Crystal record: Ta2Nb2CN (P3m1)

The starting structure is that of Ta2N (P-3m1), with 1/2 of the N replaced by C and 1/2 of the Ta replaced by Nb in one ordered arrangement.

r2SCAN: meta-GGA DFT, gave the structure
HSE06: hybrid DFT, relaxed for itself

Computing times, on virtual CPUs of a shared AMD EPYC server
Method | k-points | One run
r2SCAN | 13×13×4 | 39 s on 1 CPU
r2SCAN+SOC | 13×13×4 | 1.9 min on 1 CPU
HSE06 | 11×11×3 | 55 s on 4 CPUs
PBEsol+DMFT (w2dynamics) | 16×16×4 | not given
One run is the wall time to compute the 6-atom cell from scratch, at fixed geometry with those k-points, plus any analysis of its bands, orbitals and charges, which differs between methods. DMFT's k-points and times are for primitive cells, which can have fewer atoms, and one run covers its bands and all the iterations of its loop.

The formation energy's elemental references include diamond-cubic C. The plasma energy is the unscreened one, from the bands' slopes on the Fermi surface, which was sampled on a fine grid of its own, and not on the k-mesh. It is not the plasmon's energy, which is shifted by transitions between bands. Among metals that have been measured, Drude fits to optical data mostly come within 10% of such values for simple and noble metals. They are up to about 40% lower for transition metals and their compounds, and lower still for strongly correlated ones. The mean over directions is a root mean square. Spin-orbit coupling can matter with Ta: in tests on metals with 5d elements, it lowered the plasma energy by 5% typically and 17% at most. The resistivity is only the part that phonons cause in a perfect, ordered crystal, by the Boltzmann equation with harmonic phonons and no thermal expansion. In tests, half of 74 compounds measured 1.1 to 2 times r2SCAN's value, or 1.2 to 2.1 times PBEsol's, in part from their defects. A quarter measured more, carbides often several times as much, and a few about a third less than was computed. Spin-orbit coupling is left out, and can matter with Ta: in tests with Ta, W, Re, Ir and Pt, leaving it out put the resistivity 4 to 36% low. The mean over directions is the inverse of the mean conductivity, and is near a polycrystal's value. HSE06 tends to make a metal's bands too wide and its moments too large, so a GGA is often nearer to measurement.

Trigonal, P3m1 (No. 156), with a = 3.117 Å, c = 9.793 Å
C 1a (0, 0, 0.503)
N 1a (0, 0, 0.997)
Nb 1c (2/3, 1/3, 0.374), 1b (1/3, 2/3, 0.124)
Ta 1c (2/3, 1/3, 0.874), 1b (1/3, 2/3, 0.629)

Property | Method and value
Formation energy (eV/atom) | r2SCAN gives −0.808, HSE06 gives −0.838
Volume per atom (Å³) | r2SCAN gives 13.73, HSE06 gives 13.58
Resistivity from phonons at 300 K (mean over directions), in μΩ cm | r2SCAN gives 20.0
Drude plasma energy (mean over directions), in eV | r2SCAN gives 5.24

It has no band gap in r2SCAN, and the states at the Fermi level are mainly Nb d and Ta d. It has none in HSE06 either. Dynamical mean-field theory (PBEsol+DMFT in w2dynamics; U = 3.1 eV and J = 0.48 eV on Nb d; a static U of 6 eV on N p) describes the paramagnet at 600 K. Such results depend on U and J, and some true Mott insulators stay metals. The paramagnet is a Fermi liquid. It has a mass enhancement of 1.1 and no large unscreened d moment.

At 0 K, r2SCAN finds no imaginary vibration in a supercell of 300 atoms.